Relaxed structures: Y2Fe3Al

In Y2Fe3Al, every Fe atom was replaced by Cr, Co or Cu. Each began in the structure of Y2Fe3Al, and the atoms and the lattice relaxed within its symmetry.

Y2Fe3Al (R-3m), spin-polarized, relaxed in r2SCAN (VASP):
{"group": "R-3m", "cell": {"a": 5.299, "c": 12.937}, "sites": [["Al", "3a", 0, 0, 0], ["Fe", "9d", 0, 0.5, 0.5], ["Y", "6c", 0, 0, 0.3766]]}

Y2Fe3Al (R-3m), spin-polarized, relaxed in PBEsol (GPAW):
{"group": "R-3m", "cell": {"a": 5.162, "c": 12.522}, "sites": [["Al", "3a", 0, 0, 0], ["Fe", "9d", 0, 0.5, 0.5], ["Y", "6c", 0, 0, 0.377]]}

Y2Fe3Al (R-3m), spin-polarized, relaxed in optPBE-vdW (VASP):
{"group": "R-3m", "cell": {"a": 5.249, "c": 12.696}, "sites": [["Al", "3a", 0, 0, 0], ["Fe", "9d", 0, 0.5, 0.5], ["Y", "6c", 0, 0, 0.3767]]}

Y2Cr3Al (R-3m), unstable to distortion according to a learned potential, relaxed in optPBE-vdW (VASP):
{"group": "R-3m", "cell": {"a": 5.138, "c": 13.816}, "sites": [["Al", "3a", 0, 0, 0], ["Cr", "9d", 0, 0.5, 0.5], ["Y", "6c", 0, 0, 0.379]]}

Y2Cu3Al (R-3m), relaxed in PBEsol (GPAW):
{"group": "R-3m", "cell": {"a": 5.33, "c": 12.535}, "sites": [["Al", "3a", 0, 0, 0], ["Cu", "9d", 0, 0.5, 0.5], ["Y", "6c", 0, 0, 0.3741]]}

Y2Cu3Al (R-3m), relaxed in optPBE-vdW (VASP):
{"group": "R-3m", "cell": {"a": 5.428, "c": 12.738}, "sites": [["Al", "3a", 0, 0, 0], ["Cu", "9d", 0, 0.5, 0.5], ["Y", "6c", 0, 0, 0.3733]]}
